HfW2N3 (P21/m)

This crystal was derived from HfTi2N3 (P21/m; itself made from TiN by substitution) by replacing Ti by W.

How was it computed?
Structure relaxed by PBEsol in our DFT code. Relaxed separately: the hybrid HSE06 (our DFT code) and mBEEF (VASP).

Computing times, on virtual CPUs of a shared AMD EPYC server
Method | k-points | One run
PBEsol (our DFT code) | 6×11×5 | 56 s on 1 CPU
mBEEF (VASP) | 6×11×5 | not given
r2SCAN (our DFT code) | 6×11×5 | 56 s on 1 CPU
HSE06 (our DFT code) | 6×10×5 | 46 s on 8 CPUs
HSEsol (our DFT code) | 6×10×5 | 45 s on 8 CPUs
One run is the wall time to compute the 12-atom cell from scratch, at fixed geometry with those k-points, plus any analysis of its bands, orbitals and charges, which differs between methods.

A machine-learned potential finds that this structure, once disturbed, distorts and gains at least 39 meV per atom. HSE06 tends to make a metal's bands too wide and its moments too large, so a GGA is often nearer to measurement. mBEEF is a meta-GGA that was fitted to molecules, solids and adsorption together. The density of states is a broadened average over interpolated bands, and can be 20% or more from the value at the Fermi level itself.

Where are the atoms?
The crystal is monoclinic (P21/m). Its primitive cell in POSCAR format:
HfW2N3
1.0
5.4165 0 0.1407
0 2.995 0
0.1958 0 7.7183
N W Hf
6 4 2
Direct
0.5491 0.75 0.8136
0.8836 0.75 0.1545
0.2283 0.75 0.4878
0.1164 0.25 0.8455
0.4509 0.25 0.1864
0.7717 0.25 0.5122
0.2715 0.75 0.0112
0.5868 0.75 0.3676
0.4132 0.25 0.6324
0.7285 0.25 0.9888
0.9223 0.75 0.6934
0.0777 0.25 0.3066

What is known of its stability?
At 0 K, PBEsol finds no imaginary vibration at the zone centre.

What does the calculation predict?
Formation energy (eV/atom): PBEsol gives −0.712, HSE06 gives −0.522, mBEEF gives −0.505
Volume per atom (Å³): PBEsol gives 10.43, HSE06 gives 10.48, mBEEF gives 10.41
Bulk modulus (GPa): PBEsol gives 332
Density of states within 0.4 eV of E_F (states/eV per atom): PBEsol gives 0.29, HSE06 gives 0.20, mBEEF gives 0.28

It has no band gap in PBEsol, and the states at the Fermi level are mainly W d. It has none in HSE06 or HSEsol either. Local-orbital LDA in the program SIESTA disagrees on the formation energy, giving −1.191 eV/atom. The machine-learned potential MACE-MPA-0 has no result, as it relaxes the crystal to another structure.